Computed properties of V4CoZn (P4/mmm)

This crystal was derived from Ti4NiZn (P4/mmm) by replacing Ti by V, then replacing Ni by Co.

How was it computed?
r2SCAN: meta-GGA DFT (our DFT code), gave the structure
HSE06: hybrid DFT (our DFT code), relaxed for itself
RPA@r2SCAN: random-phase approximation (VASP), at the r2SCAN geometry

Computing times, on virtual CPUs of a shared AMD EPYC server
Method | k-points | One run
r2SCAN (our DFT code) | 15×15×3 | 37 s on 1 CPU
rSCAN (VASP) | 15×15×3 | not given
HSE06 (our DFT code) | 12×12×3 | 31 s on 4 CPUs
RPA@r2SCAN (VASP) | n/a | not given
PBEsol+DMFT (w2dynamics) | 22×22×4 | not given
One run is the wall time to compute the 6-atom cell from scratch, at fixed geometry with those k-points, plus any analysis of its bands, orbitals and charges, which differs between methods. The RPA's time for a cell covers about twenty starts of its program, on the primitive cell and several k-meshes, which count as one run. DMFT's k-points and times are for primitive cells, which can have fewer atoms, and one run covers its bands and all the iterations of its loop.

A machine-learned potential finds that this structure, once disturbed, distorts and gains at least 21 meV per atom. The properties listed below are for a state with no moment on Co. The RPA's numerical error is about 5 meV per atom in a crystal with a clear gap and 15 in one without, or at times three times that, so it doesn't resolve smaller differences. Its formation energies count from magnetic elements whose own energies can be 0.1 to 0.2 eV per atom off. HSE06 tends to make a metal's bands too wide and its moments too large, so a GGA is often nearer to measurement. The density of states is a broadened average over interpolated bands, and can be 20% or more from the value at the Fermi level itself. A review of the runs doubts the formation energy from HSE06 (our DFT code), as the reference from which the result counts may be unsound.

Where are the atoms?
The crystal is tetragonal (P4/mmm). Its primitive cell in extended XYZ format, in Å:
6
Lattice="2.5359 0 0 0 2.5359 0 0 0 11.9" pbc="T T T"
V 0 0 3.85
V 0 0 8.05
V 1.268 1.268 1.73
V 1.268 1.268 10.17
Co 0 0 0
Zn 1.268 1.268 5.95

What does the calculation predict?
Formation energy (eV/atom): r2SCAN gives −0.013, HSE06 gives 0.063, RPA@r2SCAN gives −0.008
Volume per atom (Å³): r2SCAN gives 12.75, HSE06 gives 12.66
Density of states at E_F (states/eV per atom): r2SCAN gives 1.08, HSE06 gives 0.79
Highest phonon at Γ (cm⁻¹): r2SCAN gives 305

It has no band gap in r2SCAN, and the states at the Fermi level are mainly V d. It has none in HSE06 either. Dynamical mean-field theory (PBEsol+DMFT in w2dynamics; U = 7.3 eV and J = 0.88 eV on Co d; U = 4.9 eV and J = 0.64 eV on V d) describes the paramagnet at 600 K. Such results depend on U and J. The paramagnet is a Fermi liquid. It has a mass enhancement of 1.4 and no large unscreened d moment.

What is known of its stability?
At 0 K, r2SCAN finds no imaginary vibration at the zone centre, though PBEsol in our DFT code finds it unstable against strain.